Relaxed structures: Cs2HfI6

Biaxial strain was applied to Cs2HfI6 in the (110) plane. Positive strain is tensile. The atoms and the rest of the lattice relaxed, so that the only stress is the imposed one.

Cs2HfI6 (Fm-3m), relaxed in RPBE (GPAW):
{"group": "Fm-3m", "cell": {"a": 12.666}, "sites": [["Cs", "8c", 0.25, 0.25, 0.25], ["Hf", "4a", 0, 0, 0], ["I", "24e", 0, 0, 0.2284]]}

Cs2HfI6 (Fm-3m), relaxed in PBE (CP2K):
{"group": "Fm-3m", "cell": {"a": 12.055}, "sites": [["Cs", "8c", 0.25, 0.25, 0.25], ["Hf", "4a", 0, 0, 0], ["I", "24e", 0, 0, 0.2378]]}

Cs2HfI6 (Fm-3m), +1% biaxial strain in the (110) plane, relaxed in PBEsol (our DFT code):
{"group": "Immm", "cell": {"a": 8.102, "b": 8.229, "c": 11.637}, "sites": [["Cs", "4j", 0, 0.5, 0.2491], ["Hf", "2a", 0, 0, 0], ["I", "4i", 0, 0, 0.2434], ["I", "8n", 0.2464, 0.2437, 0]]}

Cs2HfI6 (Fm-3m), +1% biaxial strain in the (110) plane, relaxed in RPBE (GPAW):
{"group": "Immm", "cell": {"a": 8.89, "b": 9.046, "c": 12.792}, "sites": [["Cs", "4j", 0, 0.5, 0.2515], ["Hf", "2a", 0, 0, 0], ["I", "4i", 0, 0, 0.2264], ["I", "8n", 0.2298, 0.2264, 0]]}

Cs2HfI6 (Fm-3m), +1% biaxial strain in the (110) plane, relaxed in r2SCAN (our DFT code):
{"group": "Immm", "cell": {"a": 8.3, "b": 8.43, "c": 11.922}, "sites": [["Cs", "4j", 0, 0.5, 0.2491], ["Hf", "2a", 0, 0, 0], ["I", "4i", 0, 0, 0.2398], ["I", "8n", 0.2427, 0.24, 0]]}

Cs2HfI6 (Fm-3m), +1% biaxial strain in the (110) plane, relaxed in PBE (CP2K):
{"group": "Immm", "cell": {"a": 8.477, "b": 8.607, "c": 12.171}, "sites": [["Cs", "4j", 0, 0.5, 0.2492], ["Hf", "2a", 0, 0, 0], ["I", "4i", 0, 0, 0.2358], ["I", "8n", 0.2388, 0.2359, 0]]}

Cs2HfI6 (Fm-3m), +2% biaxial strain in the (110) plane, relaxed in PBEsol (our DFT code):
{"group": "Immm", "cell": {"a": 8.065, "b": 8.31, "c": 11.753}, "sites": [["Cs", "4j", 0, 0.5, 0.2483], ["Hf", "2a", 0, 0, 0], ["I", "4i", 0, 0, 0.2415], ["I", "8n", 0.2471, 0.2418, 0]]}

Cs2HfI6 (Fm-3m), +2% biaxial strain in the (110) plane, relaxed in RPBE (GPAW):
{"group": "Immm", "cell": {"a": 8.834, "b": 9.135, "c": 12.919}, "sites": [["Cs", "4j", 0, 0.5, 0.2525], ["Hf", "2a", 0, 0, 0], ["I", "4i", 0, 0, 0.2245], ["I", "8n", 0.231, 0.2244, 0]]}

Cs2HfI6 (Fm-3m), +2% biaxial strain in the (110) plane, relaxed in r2SCAN (our DFT code):
{"group": "Immm", "cell": {"a": 8.262, "b": 8.513, "c": 12.04}, "sites": [["Cs", "4j", 0, 0.5, 0.2484], ["Hf", "2a", 0, 0, 0], ["I", "4i", 0, 0, 0.2378], ["I", "8n", 0.2434, 0.2381, 0]]}

Cs2HfI6 (Fm-3m), +2% biaxial strain in the (110) plane, relaxed in PBE (CP2K):
{"group": "Immm", "cell": {"a": 8.435, "b": 8.692, "c": 12.292}, "sites": [["Cs", "4j", 0, 0.5, 0.2487], ["Hf", "2a", 0, 0, 0], ["I", "4i", 0, 0, 0.2338], ["I", "8n", 0.2397, 0.2338, 0]]}

Cs2HfI6 (Fm-3m), +3% biaxial strain in the (110) plane, relaxed in PBEsol (our DFT code):
{"group": "Immm", "cell": {"a": 8.034, "b": 8.392, "c": 11.868}, "sites": [["Cs", "4j", 0, 0.5, 0.2483], ["Hf", "2a", 0, 0, 0], ["I", "4i", 0, 0, 0.2395], ["I", "8n", 0.2476, 0.2398, 0]]}

Cs2HfI6 (Fm-3m), +3% biaxial strain in the (110) plane, relaxed in RPBE (GPAW):
{"group": "Immm", "cell": {"a": 8.788, "b": 9.225, "c": 13.046}, "sites": [["Cs", "4j", 0, 0.5, 0.2535], ["Hf", "2a", 0, 0, 0], ["I", "4i", 0, 0, 0.2225], ["I", "8n", 0.2319, 0.2224, 0]]}

Cs2HfI6 (Fm-3m), +3% biaxial strain in the (110) plane, relaxed in r2SCAN (our DFT code):
{"group": "Immm", "cell": {"a": 8.23, "b": 8.597, "c": 12.158}, "sites": [["Cs", "4j", 0, 0.5, 0.248], ["Hf", "2a", 0, 0, 0], ["I", "4i", 0, 0, 0.2359], ["I", "8n", 0.244, 0.2361, 0]]}

Cs2HfI6 (Fm-3m), +3% biaxial strain in the (110) plane, relaxed in PBE (CP2K):
{"group": "Immm", "cell": {"a": 8.405, "b": 8.777, "c": 12.412}, "sites": [["Cs", "4j", 0, 0.5, 0.2486], ["Hf", "2a", 0, 0, 0], ["I", "4i", 0, 0, 0.2319], ["I", "8n", 0.2403, 0.2318, 0]]}

Cs2HfI6 (Fm-3m), +3% biaxial strain in the (110) plane, other dimensions held, relaxed in PBEsol (our DFT code):
{"group": "Immm", "cell": {"a": 8.147, "b": 8.392, "c": 11.868}, "sites": [["Cs", "4j", 0, 0.5, 0.2489], ["Hf", "2a", 0, 0, 0], ["I", "4i", 0, 0, 0.2394], ["I", "8n", 0.2451, 0.2396, 0]]}

Cs2HfI6 (Fm-3m), +3% biaxial strain in the (110) plane, other dimensions held, relaxed in RPBE (GPAW):
{"group": "Immm", "cell": {"a": 8.956, "b": 9.225, "c": 13.046}, "sites": [["Cs", "4j", 0, 0.5, 0.2546], ["Hf", "2a", 0, 0, 0], ["I", "4i", 0, 0, 0.2224], ["I", "8n", 0.2282, 0.2223, 0]]}

Cs2HfI6 (Fm-3m), +3% biaxial strain in the (110) plane, other dimensions held, relaxed in r2SCAN (our DFT code):
{"group": "Immm", "cell": {"a": 8.346, "b": 8.597, "c": 12.158}, "sites": [["Cs", "4j", 0, 0.5, 0.2492], ["Hf", "2a", 0, 0, 0], ["I", "4i", 0, 0, 0.2358], ["I", "8n", 0.2415, 0.2359, 0]]}

Cs2HfI6 (Fm-3m), +3% biaxial strain in the (110) plane, other dimensions held, relaxed in PBE (CP2K):
{"group": "Immm", "cell": {"a": 8.521, "b": 8.777, "c": 12.412}, "sites": [["Cs", "4j", 0, 0.5, 0.2498], ["Hf", "2a", 0, 0, 0], ["I", "4i", 0, 0, 0.2318], ["I", "8n", 0.2376, 0.2317, 0]]}
